Relaxed structures from a DFT study of Hf on Ge's site in GeSe2 (I-42d)

They can include metastable forms and reference structures, such as a clean host or a free molecule. Learned potentials proposed many of the starting structures, and made any amorphous part.

A periodic cell (Ge15HfSe32), relaxed in r2SCAN+rVV10:
48
Lattice="-11.5864 0 0 0 -11.5864 0 -5.7932 -5.7932 9.6418" pbc="T T T"
Ge -5.788 -11.579 0.015
Hf -11.586 -0.011 0.007
Se -4.361 -10.148 1.248
Se -10.06 -10.004 1.235
Se -7.231 -7.25 1.196
Se -1.425 -7.234 1.209
Se -10.18 -4.371 1.208
Se -4.356 -4.335 1.19
Se -1.549 -1.589 1.223
Se -7.216 -1.445 1.224
Ge -5.794 -8.676 2.429
Ge -11.543 -8.625 2.442
Ge -11.649 -2.969 2.432
Ge -5.788 -2.905 2.424
Se -10.183 -13.056 3.547
Se -12.987 -10.122 3.583
Se -4.313 -7.244 3.6
Se -7.258 -4.34 3.603
Se -4.368 -13.058 3.668
Se -7.217 -10.106 3.674
Se -10.135 -7.184 3.681
Se -13.064 -4.41 3.668
Ge -14.447 -8.693 4.794
Ge -8.683 -8.655 4.843
Ge -8.713 -2.878 4.777
Ge -2.91 -2.929 4.835
Se -13.048 -13.062 6.029
Se -7.278 -13.005 5.964
Se -4.301 -10.159 5.975
Se -10.124 -10.116 6.033
Se -12.979 -7.248 5.97
Se -10.183 -4.303 5.962
Se -7.272 -7.191 6.068
Se -4.323 -4.385 6.067
Ge -14.471 -11.591 7.223
Ge -8.704 -11.592 7.222
Ge -14.414 -5.833 7.206
Ge -8.752 -5.726 7.207
Se -13.01 -15.947 8.422
Se -7.344 -15.841 8.401
Se -15.939 -13.037 8.394
Se -10.133 -13.033 8.446
Se -7.238 -10.155 8.404
Se -13.043 -10.144 8.443
Se -15.78 -7.322 8.424
Se -10.147 -7.208 8.419
Ge -11.587 -11.586 9.636
Ge -5.797 -11.6 9.606

A periodic cell (Ge15HfSe32, charge +2), relaxed in r2SCAN+rVV10:
48
Lattice="-11.5864 0 0 0 -11.5864 0 -5.7932 -5.7932 9.6418" pbc="T T T"
Ge -11.602 -5.807 0.064
Ge -5.765 -11.577 0.151
Ge -5.792 -5.796 0.162
Se -10.696 -10.783 0.847
Se -0.962 -0.749 0.793
Se -1.461 -7.279 1.269
Se -10.193 -4.313 1.255
Se -4.353 -4.329 1.339
Se -7.218 -1.411 1.346
Se -4.332 -10.154 1.371
Se -7.223 -7.268 1.352
Ge -11.57 -2.631 2.222
Ge -11.665 -8.916 2.274
Ge -5.759 -8.691 2.547
Ge -5.817 -2.893 2.527
Se -10.022 -7.549 3.361
Se -13.136 -4.03 3.394
Se -10.114 -12.898 3.545
Se -12.997 -10.262 3.672
Se -4.267 -7.286 3.727
Se -7.293 -4.305 3.708
Se -4.497 -12.938 3.803
Se -7.063 -10.227 3.848
Ge -8.843 -14.449 4.789
Ge -14.458 -14.253 4.81
Ge -8.722 -8.912 4.801
Ge -14.361 -8.738 4.873
Se -10.417 -4.364 5.734
Se -12.756 -7.229 5.788
Se -7.418 -13.032 6.045
Se -4.225 -10.194 6.083
Se -7.401 -7.006 6.097
Se -4.157 -4.569 6.112
Se -12.987 -13.126 6.22
Se -10.188 -10.066 6.196
Ge -14.133 -5.994 7.231
Ge -9.007 -5.559 7.196
Ge -14.419 -11.592 7.374
Ge -8.766 -11.594 7.351
Hf -5.783 -5.793 7.829
Se -7.617 -15.679 8.384
Se -15.521 -7.472 8.398
Se -13.009 -15.971 8.55
Se -15.922 -13.035 8.526
Se -7.245 -10.162 8.494
Se -10.094 -7.169 8.549
Se -10.164 -13.037 8.58
Se -13.012 -10.146 8.592

A periodic cell (Ge15HfSe32, charge -2), relaxed in r2SCAN+rVV10:
48
Lattice="-11.5864 0 0 0 -11.5864 0 -5.7932 -5.7932 9.6418" pbc="T T T"
Ge -0.014 -5.855 0.014
Ge -5.755 -11.5 0.116
Hf -11.669 -11.443 0.385
Se -9.776 -9.751 0.805
Se -1.543 -1.904 1.028
Se -7.279 -7.23 1.156
Se -4.375 -4.335 1.15
Se -1.342 -7.306 1.324
Se -10.172 -4.455 1.279
Se -7.201 -1.403 1.29
Se -4.356 -10.079 1.406
Ge -11.307 -8.808 2.294
Ge -11.684 -3.046 2.449
Ge -5.777 -2.917 2.43
Ge -5.823 -8.538 2.513
Se -12.492 -10.741 2.809
Se -10.208 -13.111 3.57
Se -7.285 -10.058 3.643
Se -7.232 -4.392 3.587
Se -4.337 -13.104 3.683
Se -10.267 -7.297 3.824
Se -4.57 -7.083 3.811
Se -13.05 -4.461 3.783
Ge -2.75 -8.671 4.486
Ge -8.717 -2.953 4.75
Ge -8.693 -8.67 4.916
Ge -14.481 -2.952 4.913
Se -7.297 -13.058 5.933
Se -13.089 -12.971 6.027
Se -4.33 -9.977 5.955
Se -13.076 -7.179 6.046
Se -10.139 -4.389 5.975
Se -10.127 -10.155 6.098
Se -7.274 -7.249 6.179
Se -4.292 -4.336 6.216
Ge -14.575 -11.445 7.13
Ge -8.716 -11.681 7.236
Ge -8.715 -5.746 7.312
Ge -14.417 -5.85 7.377
Se -15.923 -12.968 8.355
Se -7.266 -10.24 8.425
Se -13.033 -10.108 8.387
Se -12.906 -15.889 8.459
Se -7.336 -15.838 8.46
Se -10.161 -13.079 8.487
Se -10.136 -7.181 8.553
Se -15.876 -7.179 8.652
Ge -11.637 -11.574 9.609

A periodic cell (Ge15HfSe32, charge -4), relaxed in r2SCAN+rVV10:
48
Lattice="-11.5864 0 0 0 -11.5864 0 -5.7932 -5.7932 9.6418" pbc="T T T"
Ge -5.76 -5.818 0.021
Ge -5.719 -11.448 0.114
Hf -11.726 -0.226 0.318
Se -10.053 -9.823 0.85
Se -2.047 -1.841 0.971
Se -4.286 -4.347 1.126
Se -1.386 -7.216 1.182
Se -7.199 -7.195 1.305
Se -7.122 -1.427 1.336
Se -10.315 -4.298 1.363
Se -4.265 -10.222 1.549
Ge -11.43 -8.661 2.306
Ge -11.985 -2.79 2.322
Ge -5.768 -8.67 2.5
Ge -5.703 -2.975 2.499
Se -10.689 -12.472 2.693
Se -12.915 -10.151 3.448
Se -10.097 -7.194 3.598
Se -7.265 -10.102 3.663
Se -4.343 -7.218 3.692
Se -4.285 -13.159 3.812
Se -12.968 -4.351 3.841
Se -6.993 -4.435 3.757
Ge -8.755 -2.812 4.466
Ge -14.296 -8.641 4.702
Ge -8.733 -8.667 4.856
Ge -14.532 -3.071 5.075
Se -12.842 -7.272 5.802
Se -10.009 -4.462 5.822
Se -4.177 -10.148 5.867
Se -10.111 -10.214 6.036
Se -7.247 -13.175 6.064
Se -13.02 -13.075 6.094
Se -7.308 -7.347 6.192
Se -4.149 -4.564 6.398
Ge -8.607 -11.684 7.203
Ge -14.407 -11.517 7.214
Ge -8.773 -5.769 7.283
Ge -14.149 -6.056 7.69
Se -7.136 -10.16 8.3
Se -10.16 -13.072 8.429
Se -16.361 -7.419 8.354
Se -10.311 -7.218 8.431
Se -12.624 -15.634 8.537
Se -15.813 -12.946 8.461
Se -12.993 -10.106 8.49
Se -7.471 -15.964 8.621
Ge -17.345 -11.536 9.628

A periodic cell (Ge15HfSe32, charge -3, atomic moments summing to 0.6 μB), relaxed in r2SCAN+rVV10:
48
Lattice="-11.5864 0 0 0 -11.5864 0 -5.7932 -5.7932 9.6418" pbc="T T T"
Ge -11.55 -5.787 0.049
Ge -5.812 -11.627 0.086
Hf -11.545 -11.777 0.375
Se -1.896 -1.86 0.818
Se -10.013 -9.767 0.97
Se -4.274 -4.344 1.132
Se -7.196 -7.246 1.185
Se -4.352 -10.201 1.314
Se -1.401 -7.186 1.294
Se -10.269 -4.311 1.369
Se -7.19 -1.508 1.368
Ge -11.937 -2.804 2.28
Ge -5.793 -8.695 2.439
Ge -11.447 -8.633 2.43
Ge -5.712 -3.011 2.497
Se -10.729 -12.466 2.805
Se -12.959 -10.168 3.543
Se -4.339 -7.248 3.614
Se -4.286 -13.084 3.67
Se -7.229 -10.117 3.677
Se -10.1 -7.181 3.789
Se -6.957 -4.479 3.785
Se -12.996 -4.318 3.81
Ge -8.757 -2.866 4.457
Ge -14.385 -8.688 4.724
Ge -8.656 -8.665 4.903
Ge -14.515 -14.521 4.958
Se -12.938 -7.231 5.829
Se -7.218 -13.21 6.013
Se -4.262 -10.125 5.954
Se -10.038 -4.373 5.962
Se -13.032 -13.046 6.112
Se -10.042 -10.223 6.051
Se -7.268 -7.277 6.207
Se -4.316 -4.326 6.243
Ge -8.572 -11.746 7.17
Ge -14.437 -11.509 7.245
Ge -14.392 -5.897 7.308
Ge -8.735 -5.72 7.327
Se -10.116 -13.078 8.433
Se -7.176 -10.242 8.36
Se -10.284 -7.249 8.387
Se -15.822 -12.961 8.488
Se -12.979 -10.104 8.481
Se -15.869 -7.339 8.517
Se -7.319 -15.99 8.645
Se -13.011 -15.938 8.578
Ge -11.522 -11.599 9.634

A periodic cell (Ge15HfSe32, charge -1, atomic moments summing to 0.7 μB), relaxed in r2SCAN+rVV10:
48
Lattice="-11.5864 0 0 0 -11.5864 0 -5.7932 -5.7932 9.6418" pbc="T T T"
Ge -5.778 -11.571 0.045
Hf -11.749 -11.381 0.516
Se -9.772 -9.782 0.952
Se -4.361 -4.337 1.146
Se -1.563 -1.863 1.124
Se -7.272 -7.229 1.157
Se -10.139 -4.401 1.242
Se -7.225 -1.427 1.25
Se -4.388 -10.118 1.304
Se -1.325 -7.239 1.274
Ge -11.28 -8.646 2.32
Ge -5.841 -8.621 2.439
Ge -5.784 -2.919 2.402
Ge -11.674 -3.073 2.471
Se -12.586 -10.453 3.037
Se -10.227 -13.122 3.586
Se -4.383 -7.221 3.632
Se -7.252 -4.369 3.568
Se -4.337 -13.121 3.662
Se -7.271 -10.06 3.675
Se -10.181 -7.186 3.836
Se -13.044 -4.499 3.788
Ge -2.815 -8.782 4.64
Ge -8.694 -2.923 4.778
Ge -8.658 -8.619 4.932
Ge -14.498 -2.991 4.891
Se -7.264 -13.028 5.942
Se -4.353 -10.133 5.936
Se -13.058 -13.03 5.987
Se -10.124 -4.358 6.002
Se -10.122 -10.111 6.072
Se -13.104 -7.26 6.059
Se -7.204 -7.217 6.175
Se -4.354 -4.355 6.173
Ge -14.517 -11.556 7.146
Ge -8.7 -11.628 7.211
Ge -8.675 -5.731 7.303
Ge -14.526 -5.885 7.35
Se -12.946 -15.98 8.371
Se -15.935 -13.008 8.358
Se -7.222 -10.198 8.383
Se -13.053 -10.148 8.389
Se -7.372 -15.81 8.543
Se -10.123 -13.045 8.469
Se -10.114 -7.207 8.478
Se -16.023 -7.125 8.68
Ge -17.354 -11.597 9.621
Ge -11.613 -11.582 9.609

A periodic cell (Ge15HfSe32, charge +1, atomic moments summing to 0.7 μB), relaxed in r2SCAN+rVV10:
48
Lattice="-11.5864 0 0 0 -11.5864 0 -5.7932 -5.7932 9.6418" pbc="T T T"
Ge -0.077 -5.79 0.045
Ge -5.717 -11.589 0.093
Ge -5.81 -5.832 0.16
Se -0.929 -0.743 0.867
Se -10.703 -10.725 1.004
Se -10.213 -4.311 1.215
Se -4.331 -10.156 1.346
Se -1.523 -7.236 1.264
Se -4.33 -4.363 1.302
Se -7.185 -1.452 1.253
Se -7.259 -7.281 1.354
Ge -11.533 -2.634 2.244
Ge -11.742 -8.865 2.317
Ge -5.847 -8.783 2.542
Ge -5.771 -2.893 2.472
Se -10.075 -7.583 3.335
Se -13.106 -4.022 3.414
Se -10.069 -12.928 3.562
Se -7.198 -10.321 3.71
Se -13.111 -10.242 3.654
Se -4.382 -7.329 3.723
Se -7.237 -4.304 3.664
Se -4.458 -12.947 3.761
Ge -14.453 -14.267 4.837
Ge -8.768 -2.882 4.791
Ge -8.752 -8.91 4.882
Ge -14.436 -8.721 4.884
Se -12.784 -7.225 5.744
Se -10.284 -4.424 5.741
Se -4.143 -4.554 6.034
Se -7.379 -13.056 6.076
Se -10.31 -10.289 6.075
Se -4.28 -10.186 6.107
Se -12.995 -13.073 6.205
Se -7.122 -6.88 6.273
Ge -14.118 -5.949 7.192
Ge -8.829 -5.535 7.245
Ge -8.827 -11.632 7.314
Ge -14.458 -11.585 7.38
Hf -5.707 -5.61 7.978
Se -7.298 -10.163 8.436
Se -15.49 -7.393 8.401
Se -12.948 -15.961 8.508
Se -7.628 -15.587 8.542
Se -15.959 -13.03 8.536
Se -10.043 -7.164 8.478
Se -10.176 -13.081 8.605
Se -13.041 -10.162 8.614

A periodic cell (Ge15HfSe32, charge -2), relaxed in r2SCAN+rVV10:
48
Lattice="-11.5864 0 0 0 -11.5864 0 -5.7932 -5.7932 9.6418" pbc="T T T"
Ge -5.812 -5.896 0.047
Se -10.186 -10.149 0.961
Se -10.2 -4.378 1.056
Se -1.537 -1.559 1.113
Se -1.428 -7.197 1.218
Se -4.318 -4.407 1.171
Se -7.108 -1.477 1.215
Se -4.422 -10.166 1.286
Se -7.286 -7.28 1.28
Ge -11.478 -8.702 2.29
Ge -11.646 -2.953 2.285
Ge -5.691 -2.939 2.416
Ge -5.957 -8.823 2.536
Se -10.12 -13.092 3.38
Se -13.003 -10.15 3.447
Se -4.365 -7.345 3.549
Se -7.226 -4.36 3.521
Se -10.142 -7.361 3.635
Se -12.974 -4.373 3.649
Se -4.307 -13.115 3.714
Se -7.354 -10.14 3.81
Ge -14.407 -8.726 4.709
Ge -8.723 -2.918 4.678
Ge -14.412 -2.957 4.907
Ge -8.759 -8.633 5.295
Se -10.341 -10.504 5.848
Se -12.923 -7.248 5.816
Se -10.104 -4.465 5.795
Se -7.344 -13.138 6
Se -12.967 -13.015 6.023
Se -4.255 -10.156 5.95
Se -4.284 -4.459 6.078
Se -6.638 -6.663 6.708
Ge -8.862 -11.706 7.173
Ge -14.442 -11.586 7.213
Ge -14.344 -5.934 7.196
Ge -8.582 -5.52 7.304
Se -10.07 -7.175 8.236
Se -15.951 -13.048 8.319
Se -7.314 -10.224 8.255
Se -12.924 -16.003 8.351
Se -13.037 -10.194 8.519
Se -10.136 -13.159 8.569
Se -15.471 -7.399 8.618
Se -7.657 -15.614 8.845
Hf -5.933 -5.907 9.184
Ge -5.857 -11.619 9.513
Ge -11.492 -5.841 9.595

A periodic cell (Ge31HfSe64), relaxed in r2SCAN+rVV10:
96
Lattice="0 -11.5864 -9.6418 -11.5864 0 -9.6418 11.5864 0 -9.6418" pbc="T T T"
Hf -0.003 -11.581 -28.912
Se -1.414 -10.09 -25.341
Ge -2.887 -8.693 -24.111
Se -4.327 -10.14 -22.909
Se 1.464 -10.123 -22.912
Se -1.46 -7.24 -22.902
Ge 2.887 -11.579 -21.701
Se -7.211 -10.16 -20.506
Se -1.447 -10.148 -20.495
Se 4.323 -10.138 -20.483
Se -4.353 -7.231 -20.499
Se 1.452 -7.238 -20.501
Se -1.445 -4.368 -20.501
Ge -5.769 -11.583 -19.276
Ge 0 -11.584 -19.284
Ge 5.768 -11.578 -19.28
Ge -0.006 -5.815 -19.293
Ge 5.793 -5.788 -19.273
Se -4.347 -10.123 -18.07
Se 1.435 -10.137 -18.074
Se 7.215 -10.139 -18.073
Se -1.445 -7.256 -18.085
Se -7.239 -7.242 -18.104
Se 4.353 -7.234 -18.069
Se 1.416 -4.375 -18.062
Se -4.352 -4.33 -18.11
Se -10.068 -9.996 -18.047
Se -1.523 -1.583 -18.05
Ge -5.799 -8.674 -16.881
Ge -0.006 -8.694 -16.866
Ge 5.789 -8.683 -16.866
Ge 5.796 -2.894 -16.866
Ge -11.539 -8.603 -16.836
Ge -0.052 -2.977 -16.838
Se -7.238 -10.1 -15.655
Se -1.462 -10.117 -15.657
Se 4.342 -10.126 -15.67
Se 1.439 -7.254 -15.657
Se 7.249 -7.252 -15.669
Se -4.349 -7.222 -15.7
Se -7.243 -4.351 -15.703
Se 4.332 -4.327 -15.674
Se -4.352 -1.477 -15.653
Se 1.406 -1.489 -15.697
Se -10.142 -7.169 -15.577
Se -1.453 -4.411 -15.583
Ge -2.928 -8.671 -14.476
Ge 2.892 -8.694 -14.461
Ge -8.66 -2.904 -14.473
Ge -2.911 -2.924 -14.451
Ge 2.883 -2.886 -14.471
Ge -8.678 -8.655 -14.45
Se -4.41 -10.127 -13.337
Se -1.485 -7.233 -13.267
Se 4.329 -7.243 -13.259
Se -10.104 -4.341 -13.265
Se 1.455 -4.336 -13.258
Se 7.254 -4.33 -13.256
Se -1.467 -1.455 -13.272
Se -7.178 -1.445 -13.337
Se 4.323 -1.435 -13.274
Se 1.493 -10.164 -13.23
Se -7.23 -7.235 -13.226
Se -4.36 -4.339 -13.221
Ge -2.974 -11.533 -12.086
Ge 2.897 -5.784 -12.059
Ge 8.682 -5.796 -12.06
Ge -8.613 -0.041 -12.085
Ge -2.89 -0.002 -12.058
Ge -8.68 -5.785 -12.04
Ge -2.91 -5.792 -12.039
Se -1.574 -10.067 -10.876
Se 1.436 -7.211 -10.86
Se -1.459 -4.341 -10.853
Se 4.342 -4.347 -10.853
Se -10.013 -1.504 -10.872
Se 1.442 -1.434 -10.857
Se 7.207 -1.414 -10.869
Se -4.34 -7.232 -10.819
Se -7.252 -4.346 -10.816
Se -4.329 -1.439 -10.84
Ge 5.791 -5.788 -9.653
Ge 0.002 -5.763 -9.648
Se -1.421 -7.202 -8.416
Se -4.354 -4.341 -8.428
Se 1.443 -4.321 -8.444
Se -7.217 -1.433 -8.426
Se -1.435 -1.44 -8.428
Se 4.346 -1.447 -8.427
Ge 0.005 -2.886 -7.222
Ge 5.797 -2.902 -7.241
Se -1.444 -4.322 -6.015
Se -4.346 -1.451 -6.025
Se 1.457 -1.46 -6.012
Ge -2.893 -2.88 -4.815
Se -1.493 -1.407 -3.592

A periodic cell (Ge31HfSe64, charge -2), relaxed in r2SCAN+rVV10:
96
Lattice="0 -11.5864 -9.6418 -11.5864 0 -9.6418 11.5864 0 -9.6418" pbc="T T T"
Hf -0.045 -11.443 -28.592
Se -0.855 -10.741 -26.176
Se -1.512 -7.216 -22.994
Se -4.298 -10.056 -22.909
Se 1.491 -10.144 -22.877
Ge -2.942 -11.533 -21.76
Ge 8.66 -11.56 -21.664
Ge -2.871 -5.862 -21.724
Ge 2.889 -5.804 -21.665
Se -7.094 -10.2 -20.61
Se -1.424 -10.152 -20.53
Se 1.433 -7.257 -20.496
Se -4.396 -7.245 -20.519
Se 4.325 -10.157 -20.445
Se -1.499 -4.403 -20.428
Ge -0.014 -11.585 -19.297
Ge -5.78 -5.791 -19.281
Ge -0.015 -5.83 -19.272
Ge 5.769 -5.805 -19.266
Ge 5.805 -11.541 -19.204
Se -9.725 -9.771 -18.543
Se -1.493 -1.887 -18.256
Se -4.342 -10.135 -18.066
Se -1.449 -7.295 -18.074
Se 4.307 -7.264 -18.123
Se -7.234 -7.218 -18.069
Se -4.349 -4.335 -18.075
Se 1.428 -10.173 -18.045
Se 7.211 -10.089 -17.971
Se 1.447 -4.484 -17.985
Ge -11.253 -8.805 -17.053
Ge -5.804 -8.694 -16.885
Ge -0.01 -8.718 -16.846
Ge 5.752 -8.602 -16.789
Ge -0.035 -3.025 -16.843
Ge -5.781 -2.907 -16.841
Se 4.277 -10.112 -15.68
Se -4.355 -7.262 -15.67
Se -7.263 -4.35 -15.679
Se 4.379 -4.332 -15.675
Se 1.41 -1.464 -15.741
Se -7.227 -10.126 -15.646
Se -1.459 -10.147 -15.63
Se 1.413 -7.284 -15.61
Se -4.321 -1.484 -15.638
Se -10.18 -7.291 -15.542
Se 7.035 -7.19 -15.48
Se -1.4 -4.434 -15.504
Ge 8.831 -8.804 -14.831
Ge 2.901 -2.871 -14.534
Ge -8.652 -8.68 -14.425
Ge -2.931 -8.711 -14.448
Ge 2.869 -8.719 -14.401
Ge -8.686 -2.914 -14.435
Ge -2.87 -2.924 -14.434
Ge 8.7 -2.907 -14.416
Se -4.384 -10.191 -13.309
Se 4.308 -7.208 -13.252
Se -10.132 -4.383 -13.265
Se 1.478 -4.29 -13.286
Se -7.241 -1.436 -13.301
Se -1.464 -1.429 -13.262
Se 4.339 -1.445 -13.286
Se 1.468 -10.161 -13.155
Se -7.224 -7.252 -13.188
Se -1.494 -7.263 -13.242
Se -4.34 -4.341 -13.217
Se 7.26 -4.309 -13.182
Ge 2.894 -5.729 -12.057
Ge -2.913 -5.805 -12.02
Ge -8.678 -0.071 -11.981
Ge 2.907 -0.026 -12.036
Se 1.419 -7.148 -10.893
Se -1.563 -10.081 -10.836
Se -4.329 -7.244 -10.787
Se -7.253 -4.351 -10.832
Se -1.472 -4.352 -10.826
Se 4.351 -4.327 -10.818
Se -4.24 -1.454 -10.802
Se 1.463 -1.455 -10.819
Se 7.203 -1.407 -10.81
Se -10.089 -1.433 -10.714
Ge -5.73 -0.025 -9.662
Ge -0.026 -5.781 -9.601
Se -4.355 -4.354 -8.452
Se 1.429 -4.32 -8.425
Se -1.439 -1.452 -8.433
Se -7.193 -1.424 -8.419
Se 4.372 -1.432 -8.38
Se -1.314 -7.286 -8.325
Ge -5.761 -2.895 -7.233
Ge -0.007 -2.887 -7.203
Se -1.444 -4.34 -6.001
Se -4.316 -1.47 -6.014
Se 1.446 -1.466 -5.988
Se -1.472 -1.442 -3.558

A periodic cell (Ge31HfSe64, charge -1, atomic moments summing to 0.7 μB), relaxed in r2SCAN+rVV10:
96
Lattice="0 -11.5864 -9.6418 -11.5864 0 -9.6418 11.5864 0 -9.6418" pbc="T T T"
Hf -0.136 -11.386 -28.472
Se -0.963 -10.45 -25.981
Ge -2.813 -8.888 -24.318
Se -1.462 -7.31 -23.02
Se -4.343 -10.167 -22.922
Se 1.488 -10.11 -22.91
Ge -2.857 -5.889 -21.775
Ge 8.669 -11.565 -21.668
Ge 2.912 -5.789 -21.65
Se -7.112 -10.183 -20.596
Se -1.44 -10.168 -20.532
Se 4.331 -10.172 -20.464
Se -4.355 -7.27 -20.547
Se 1.458 -7.26 -20.496
Se -1.457 -4.431 -20.52
Ge -5.753 -5.804 -19.324
Ge -0.008 -5.845 -19.289
Ge 5.797 -5.808 -19.244
Se -9.748 -9.802 -18.412
Se -1.525 -1.856 -18.196
Se 1.432 -10.157 -18.077
Se -4.332 -10.129 -18.072
Se -1.454 -7.294 -18.095
Se 4.326 -7.251 -18.077
Se -7.211 -7.222 -18.11
Se -4.336 -4.351 -18.1
Se 7.19 -10.148 -18.043
Se 1.426 -4.46 -18.013
Ge -11.231 -8.643 -17.028
Ge -5.784 -8.675 -16.892
Ge -0.015 -8.718 -16.866
Ge -5.792 -2.939 -16.868
Ge 5.747 -8.691 -16.843
Ge -0.06 -3.046 -16.825
Se 4.301 -10.156 -15.662
Se -4.331 -7.247 -15.681
Se -7.259 -4.36 -15.663
Se 4.357 -4.309 -15.694
Se 1.365 -1.473 -15.729
Se -7.205 -10.098 -15.64
Se -1.457 -10.145 -15.644
Se 1.431 -7.291 -15.646
Se 7.211 -7.307 -15.641
Se -4.345 -1.518 -15.648
Se -10.094 -7.183 -15.538
Se -1.419 -4.462 -15.497
Ge -2.923 -8.708 -14.452
Ge 2.897 -2.85 -14.533
Ge 2.868 -8.735 -14.427
Ge -8.624 -8.647 -14.422
Ge -2.899 -2.953 -14.435
Ge -8.673 -2.904 -14.425
Se -4.372 -10.188 -13.306
Se 4.339 -7.246 -13.302
Se 7.295 -4.364 -13.273
Se 1.495 -4.304 -13.302
Se -1.47 -1.436 -13.301
Se 4.331 -1.416 -13.308
Se 1.45 -10.14 -13.161
Se -1.48 -7.275 -13.235
Se -7.196 -7.238 -13.165
Se -4.352 -4.359 -13.196
Se -10.114 -4.349 -13.222
Se -7.27 -1.433 -13.23
Ge 2.941 -5.749 -12.109
Ge -2.921 -0.012 -12.08
Ge 2.89 -0.001 -12.064
Ge -2.895 -5.81 -12.017
Ge -8.725 -0.044 -11.95
Se 1.458 -7.146 -10.924
Se -1.447 -4.324 -10.871
Se 4.395 -4.342 -10.878
Se 1.448 -1.444 -10.864
Se 7.216 -1.445 -10.855
Se -1.597 -10.072 -10.783
Se -4.297 -7.244 -10.758
Se -7.243 -4.353 -10.784
Se -4.276 -1.47 -10.789
Se -10.191 -1.328 -10.647
Ge 0.045 -5.716 -9.668
Ge -0.005 -0.004 -9.658
Ge -5.744 -0.009 -9.646
Ge 5.78 -0.025 -9.616
Se 1.492 -4.277 -8.465
Se -1.267 -7.197 -8.392
Se -4.336 -4.36 -8.415
Se -1.423 -1.455 -8.431
Se 4.349 -1.483 -8.416
Se -7.202 -1.42 -8.418
Ge -5.756 -2.881 -7.234
Ge 0.036 -2.879 -7.222
Se -1.409 -4.322 -6.018
Se -4.312 -1.457 -6.012
Se 1.468 -1.457 -5.986
Ge -2.856 -2.889 -4.8
Se -1.448 -1.438 -3.556

A periodic cell (Ge31HfSe64, charge -2), relaxed in r2SCAN+rVV10:
96
Lattice="0 -11.5864 -9.6418 -11.5864 0 -9.6418 11.5864 0 -9.6418" pbc="T T T"
Se -1.445 -10.146 -25.432
Se -4.322 -10.202 -22.955
Se 1.447 -10.152 -22.934
Se -1.498 -7.344 -22.892
Se -7.114 -10.151 -20.564
Se -1.532 -4.402 -20.615
Se -1.432 -10.179 -20.513
Se 4.3 -10.175 -20.498
Se 1.421 -7.225 -20.543
Se -4.344 -7.322 -20.413
Ge -0.066 -5.794 -19.371
Ge -5.8 -5.84 -19.291
Ge 5.785 -5.783 -19.273
Se -10.171 -10.114 -18.219
Se 1.439 -10.136 -18.107
Se -7.251 -7.266 -18.07
Se -1.441 -7.268 -18.116
Se 4.318 -7.247 -18.104
Se 1.384 -4.388 -18.134
Se -4.355 -4.346 -18.141
Se -1.514 -1.568 -18.132
Se -4.337 -10.168 -18.045
Se 7.124 -10.204 -18.035
Ge -5.795 -8.708 -16.882
Ge 0.017 -8.687 -16.886
Ge 5.707 -8.723 -16.871
Ge -0.041 -2.921 -16.924
Se 4.288 -4.329 -15.752
Se -1.459 -10.1 -15.695
Se 7.199 -7.317 -15.693
Se -4.347 -7.223 -15.734
Se -7.246 -4.355 -15.702
Se -4.333 -1.503 -15.692
Se 1.427 -1.473 -15.741
Se -7.212 -10.143 -15.641
Se 4.264 -10.13 -15.636
Se -10.17 -7.262 -15.624
Se 1.439 -7.265 -15.634
Se -1.409 -4.38 -15.639
Ge 8.7 -8.756 -14.53
Ge -8.688 -8.695 -14.48
Ge -2.91 -8.646 -14.5
Ge -2.886 -2.939 -14.483
Ge 2.876 -2.899 -14.514
Ge 2.864 -8.697 -14.369
Ge 8.749 -2.809 -14.018
Se 7.14 -4.635 -13.454
Se -4.304 -10.169 -13.38
Se -7.163 -1.404 -13.418
Se -1.465 -7.221 -13.281
Se 4.337 -7.189 -13.275
Se -10.109 -4.33 -13.29
Se 1.453 -4.326 -13.258
Se -1.449 -1.469 -13.299
Se 4.309 -1.459 -13.287
Se -7.255 -7.263 -13.241
Se -4.331 -4.356 -13.247
Se 1.449 -10.186 -13.146
Ge 8.569 -5.888 -12.128
Ge -8.691 -5.783 -12.072
Ge -8.571 -0.055 -12.058
Ge -2.882 -0.032 -12.074
Ge 2.862 -0.023 -12.076
Ge -2.898 -5.806 -12.029
Ge 2.89 -5.771 -12.046
Ge -2.805 -11.249 -11.867
Se 7.272 -1.331 -10.984
Se 1.427 -7.204 -10.85
Se -4.365 -7.235 -10.836
Se -7.266 -4.35 -10.83
Se 4.334 -4.367 -10.809
Se -1.461 -4.346 -10.839
Se -4.302 -1.463 -10.835
Se 1.434 -1.455 -10.839
Se -9.698 -1.521 -10.642
Se -1.844 -9.739 -10.354
Ge 5.762 -0.053 -9.693
Ge 0.024 -5.738 -9.612
Ge -5.759 -0.022 -9.637
Ge -0.021 -0.033 -9.614
Se 1.433 -4.241 -8.458
Se -7.179 -1.498 -8.466
Se 4.337 -1.497 -8.464
Se -4.346 -4.405 -8.386
Se -1.454 -1.431 -8.367
Se -1.392 -7.103 -8.312
Ge 0.058 -8.701 -7.306
Ge 5.797 -2.929 -7.264
Ge -5.723 -2.876 -7.177
Ge -0.073 -2.946 -7.134
Se -1.546 -4.298 -5.972
Se 1.434 -1.467 -6.023
Se -4.368 -1.526 -5.89
Ge 2.922 -2.881 -4.849
Se -0.877 -0.832 -2.815
Hf -0.147 -0.053 -0.377
